Relaxed structures: Si6C

In Si6C, one C atom in 8 (site 1 of 2) was replaced by Al, S or Ge. All runs used one cell of 56 atoms, in which the atoms and the lattice relaxed.

Al substituting for C (site 1 of 2) in Si6C (R3m), 1 in 8, relaxed in r2SCAN:
{"group": "R3m", "cell": {"a": 7.345, "c": 63.628}, "sites": [["Al", "3a", 0, 0, 0.6783], ["C", "3a", 0, 0, 0.8211], ["C", "9b", 0.1672, 0.3344, 0.1552], ["C", "9b", 0.1768, 0.3536, 0.0134], ["Si", "3a", 0, 0, 0.0043], ["Si", "3a", 0, 0, 0.1106], ["Si", "3a", 0, 0, 0.1468], ["Si", "3a", 0, 0, 0.2475], ["Si", "3a", 0, 0, 0.2835], ["Si", "3a", 0, 0, 0.3919], ["Si", "3a", 0, 0, 0.4287], ["Si", "3a", 0, 0, 0.5331], ["Si", "3a", 0, 0, 0.57], ["Si", "3a", 0, 0, 0.7156], ["Si", "3a", 0, 0, 0.851], ["Si", "3a", 0, 0, 0.9673], ["Si", "9b", 0.0005, 0.5002, 0.1458], ["Si", "9b", 0.003, 0.5015, 0.5323], ["Si", "9b", 0.0031, 0.5015, 0.2876], ["Si", "9b", 0.0057, 0.5028, 0.5691], ["Si", "9b", 0.0155, 0.5077, 0.9669], ["Si", "9b", 0.0398, 0.5199, 0.0038], ["Si", "9b", 0.1667, 0.3335, 0.5838], ["Si", "9b", 0.167, 0.334, 0.4422], ["Si", "9b", 0.1674, 0.3347, 0.1853], ["Si", "9b", 0.1689, 0.3377, 0.0434], ["Si", "9b", 0.1703, 0.3406, 0.7624], ["Si", "9b", 0.1717, 0.3434, 0.7255]]}

Al substituting for C (site 1 of 2) in Si6C (R3m), 1 in 8, relaxed in PBEsol:
{"group": "R3m", "cell": {"a": 7.312, "c": 63.604}, "sites": [["Al", "3a", 0, 0, 0.1776], ["C", "3a", 0, 0, 0.3208], ["C", "9b", 0.1673, 0.3346, 0.6551], ["C", "9b", 0.1758, 0.3517, 0.5133], ["Si", "3a", 0, 0, 0.0332], ["Si", "3a", 0, 0, 0.07], ["Si", "3a", 0, 0, 0.215], ["Si", "3a", 0, 0, 0.3506], ["Si", "3a", 0, 0, 0.4677], ["Si", "3a", 0, 0, 0.5047], ["Si", "3a", 0, 0, 0.6108], ["Si", "3a", 0, 0, 0.6471], ["Si", "3a", 0, 0, 0.7469], ["Si", "3a", 0, 0, 0.7828], ["Si", "3a", 0, 0, 0.8919], ["Si", "3a", 0, 0, 0.9287], ["Si", "9b", 0.0001, 0.5001, 0.7509], ["Si", "9b", 0.0007, 0.5003, 0.6459], ["Si", "9b", 0.0037, 0.5019, 0.7879], ["Si", "9b", 0.0039, 0.502, 0.0323], ["Si", "9b", 0.008, 0.504, 0.069], ["Si", "9b", 0.0186, 0.5093, 0.4671], ["Si", "9b", 0.0426, 0.5213, 0.504], ["Si", "9b", 0.1671, 0.3342, 0.9423], ["Si", "9b", 0.1675, 0.3349, 0.6851], ["Si", "9b", 0.1687, 0.3375, 0.5432], ["Si", "9b", 0.1705, 0.341, 0.2623], ["Si", "9b", 0.1718, 0.3437, 0.2255]]}

S substituting for C (site 1 of 2) in Si6C (R3m), 1 in 8, relaxed in r2SCAN:
56
Lattice="7.361 0.0095 0.0121 3.6722 -6.3796 0.0121 3.6485 2.1529 -21.0515" pbc="T T T"
C 9.152 -3.157 -20.268
C 12.825 -3.147 -20.297
C 7.308 0.037 -20.309
C 10.996 0.038 -20.293
Si 7.311 -2.094 -19.729
Si 10.996 -2.093 -19.72
Si 5.481 1.094 -19.732
Si 9.146 1.106 -19.75
Si 7.309 -2.093 -17.387
Si 10.991 -2.089 -17.376
Si 5.475 1.096 -17.388
Si 9.133 1.114 -17.414
Si 7.287 -4.23 -16.554
Si 9.149 -1.006 -16.554
Si 10.978 -4.211 -16.496
Si 5.469 -1.03 -16.537
Si 7.27 -4.259 -14.213
Si 5.49 -1.042 -14.197
Si 9.165 -0.976 -14.213
Si 10.989 -4.217 -14.134
Si 9.096 -3.124 -13.444
Si 5.475 -3.158 -13.291
Si 3.66 0.014 -13.296
Si 7.315 0.028 -13.291
C 5.539 -3.137 -11.392
C 3.664 0.012 -11.4
C 7.329 -0.037 -11.392
S 8.982 -3.058 -11.277
Si 9.221 1.063 -10.857
Si 7.012 -1.921 -10.764
Si 4.319 -1.747 -10.652
Si 5.515 0.324 -10.652
Si 5.515 -5.317 -8.508
Si 9.192 -5.366 -8.408
Si 3.724 -2.096 -8.421
Si 7.296 -2.085 -8.433
Si 7.346 -4.242 -7.642
Si 11.039 -4.246 -7.634
Si 9.189 -1.05 -7.642
Si 5.512 -1.055 -7.421
Si 7.352 -4.25 -5.278
Si 11.034 -4.243 -5.268
Si 9.199 -1.051 -5.278
Si 5.524 -1.062 -5.118
Si 5.512 -3.217 -4.368
Si 9.19 -3.178 -4.411
Si 3.654 0.017 -4.381
Si 7.384 0.026 -4.368
Si 9.188 -3.177 -2.058
Si 5.51 -3.199 -2.028
Si 3.661 0.013 -2.041
Si 7.367 0.018 -2.028
Si 9.183 -5.301 -1.16
Si 3.663 -2.121 -1.172
Si 7.35 -2.116 -1.157
Si 5.505 -5.311 -1.122

S substituting for C (site 1 of 2) in Si6C (R3m), 1 in 8, relaxed in PBEsol:
56
Lattice="7.3278 0.009 0.009 3.6561 -6.3506 0.009 3.6408 2.1377 -21.0391" pbc="T T T"
C 12.778 -3.139 -20.28
C 7.285 0.03 -20.289
C 10.957 0.031 -20.274
C 9.122 -3.149 -20.242
Si 9.114 1.095 -19.751
Si 7.286 -2.089 -19.728
Si 10.957 -2.09 -19.72
Si 5.466 1.083 -19.729
Si 7.285 -2.088 -17.386
Si 10.955 -2.086 -17.378
Si 5.462 1.083 -17.387
Si 9.101 1.102 -17.417
Si 7.267 -4.217 -16.545
Si 10.94 -4.199 -16.49
Si 5.455 -1.032 -16.517
Si 9.119 -1.009 -16.545
Si 7.248 -4.249 -14.209
Si 5.479 -1.046 -14.18
Si 9.138 -0.977 -14.209
Si 10.952 -4.206 -14.138
Si 9.068 -3.118 -13.424
Si 5.462 -3.157 -13.276
Si 3.654 0.008 -13.278
Si 7.298 0.025 -13.276
C 5.512 -3.151 -11.38
C 3.642 0.015 -11.386
C 7.319 -0.022 -11.38
S 8.973 -3.063 -11.247
Si 9.171 1.062 -10.877
Si 6.962 -1.902 -10.763
Si 4.281 -1.754 -10.668
Si 5.493 0.345 -10.668
Si 5.491 -5.292 -8.529
Si 9.149 -5.343 -8.422
Si 3.708 -2.085 -8.431
Si 7.25 -2.069 -8.442
Si 7.31 -4.219 -7.65
Si 10.991 -4.228 -7.641
Si 9.143 -1.045 -7.65
Si 5.479 -1.046 -7.41
Si 7.32 -4.231 -5.293
Si 10.983 -4.223 -5.283
Si 9.158 -1.048 -5.293
Si 5.499 -1.058 -5.108
Si 5.488 -3.21 -4.362
Si 9.147 -3.164 -4.41
Si 3.632 0.021 -4.374
Si 7.358 0.029 -4.362
Si 9.147 -3.164 -2.064
Si 5.487 -3.187 -2.029
Si 3.643 0.014 -2.04
Si 7.337 0.018 -2.029
Si 9.143 -5.277 -1.153
Si 3.647 -2.113 -1.162
Si 5.481 -5.287 -1.104
Si 7.318 -2.108 -1.148

Ge substituting for C (site 1 of 2) in Si6C (R3m), 1 in 8, relaxed in r2SCAN:
{"group": "R3m", "cell": {"a": 7.348, "c": 63.468}, "sites": [["C", "3a", 0, 0, 0.1788], ["C", "9b", 0.0006, 0.5003, 0.1782], ["C", "9b", 0.023, 0.5115, 0.32], ["Ge", "3a", 0, 0, 0.3208], ["Si", "3a", 0, 0, 0.0325], ["Si", "3a", 0, 0, 0.1488], ["Si", "3a", 0, 0, 0.2841], ["Si", "3a", 0, 0, 0.4301], ["Si", "3a", 0, 0, 0.4671], ["Si", "3a", 0, 0, 0.5711], ["Si", "3a", 0, 0, 0.608], ["Si", "3a", 0, 0, 0.7159], ["Si", "3a", 0, 0, 0.7522], ["Si", "3a", 0, 0, 0.8533], ["Si", "3a", 0, 0, 0.8897], ["Si", "3a", 0, 0, 0.9955], ["Si", "9b", 0.0002, 0.5001, 0.8542], ["Si", "9b", 0.0002, 0.5001, 0.7497], ["Si", "9b", 0.0009, 0.5005, 0.8912], ["Si", "9b", 0.0011, 0.5005, 0.1481], ["Si", "9b", 0.0053, 0.5027, 0.2898], ["Si", "9b", 0.0063, 0.5031, 0.5711], ["Si", "9b", 0.0112, 0.5056, 0.6081], ["Si", "9b", 0.1674, 0.3348, 0.0458], ["Si", "9b", 0.1678, 0.3356, 0.801], ["Si", "9b", 0.1689, 0.3379, 0.7641], ["Si", "9b", 0.1726, 0.3451, 0.3666], ["Si", "9b", 0.1872, 0.3745, 0.3296]]}

Ge substituting for C (site 1 of 2) in Si6C (R3m), 1 in 8, relaxed in PBEsol:
{"group": "R3m", "cell": {"a": 7.316, "c": 63.441}, "sites": [["C", "3a", 0, 0, 0.3209], ["C", "9b", 0.1672, 0.3344, 0.655], ["C", "9b", 0.1784, 0.3567, 0.5132], ["Ge", "3a", 0, 0, 0.1786], ["Si", "3a", 0, 0, 0.0331], ["Si", "3a", 0, 0, 0.0701], ["Si", "3a", 0, 0, 0.2156], ["Si", "3a", 0, 0, 0.3508], ["Si", "3a", 0, 0, 0.4684], ["Si", "3a", 0, 0, 0.5056], ["Si", "3a", 0, 0, 0.6105], ["Si", "3a", 0, 0, 0.6469], ["Si", "3a", 0, 0, 0.7474], ["Si", "3a", 0, 0, 0.7836], ["Si", "3a", 0, 0, 0.8921], ["Si", "3a", 0, 0, 0.9288], ["Si", "9b", 0, 0.5, 0.6459], ["Si", "9b", 0.0003, 0.5002, 0.7879], ["Si", "9b", 0.003, 0.5015, 0.0323], ["Si", "9b", 0.0065, 0.5032, 0.0691], ["Si", "9b", 0.0138, 0.5069, 0.4669], ["Si", "9b", 0.0453, 0.5227, 0.5038], ["Si", "9b", 0.1669, 0.3338, 0.084], ["Si", "9b", 0.1673, 0.3345, 0.9422], ["Si", "9b", 0.1674, 0.3348, 0.6851], ["Si", "9b", 0.1694, 0.3388, 0.5432], ["Si", "9b", 0.1701, 0.3402, 0.2621], ["Si", "9b", 0.1729, 0.3457, 0.2252]]}
